Computed properties of Sc5Al3 (I4/mcm)

This crystal was derived from Zr5Al3 (I4/mcm) by replacing Zr by Sc.

Method
We optimised the atoms and lattice with plane-wave r2SCAN in VASP, keeping the symmetry. For comparison we relaxed it with PBEsol (VASP), the machine-learned potential PET-OMat-S and GAM (VASP).

Computing times, on virtual CPUs of a shared Intel Xeon server
Method | k-points | One run
r2SCAN (VASP) | 6×6×6 | 3.4 min on 12 CPUs
PBEsol (VASP) | 6×6×6 | 3.3 min on 4 CPUs
GAM (VASP) | 6×6×6 | 6 min on 6 CPUs
PET-OMat-S | n/a | under 1 s on 1 CPU
One run is the wall time to compute the 16-atom cell from scratch, at fixed geometry with those k-points, plus any analysis of its bands, orbitals and charges, which differs between methods.

GAM is a nonseparable gradient functional of the Minnesota family, made for molecules, including those with transition metals. The density of states is a broadened average over interpolated bands, and can be 20% or more from the value at the Fermi level itself.

Structure
{"space_group": "I4/mcm (No. 140)", "abc_angstrom": [11.228, 11.228, 5.404], "angles": [90, 90, 90], "sites": [["Al", "4a", 0, 0, 0.25], ["Al", "8h", 0.3379, 0.1621, 0], ["Sc", "4b", 0, 0.5, 0.25], ["Sc", "16k", 0.0815, 0.2185, 0]]}

Stability
At 0 K, PET-OMat-S finds no imaginary vibration at the zone centre.

Properties
Formation energy (eV/atom): r2SCAN gives −0.388, PBEsol gives −0.339, PET-OMat-S gives −0.339, GAM gives −0.245
Volume per atom (Å³): r2SCAN gives 21.29, PBEsol gives 20.67, PET-OMat-S gives 21.34, GAM gives 20.45
Bulk modulus (GPa): PET-OMat-S gives 65
Density of states within 0.4 eV of E_F (states/eV per atom): r2SCAN gives 0.92, PBEsol gives 1.10, GAM gives 1.07

It has no band gap in r2SCAN, and the states at the Fermi level are mainly Sc d.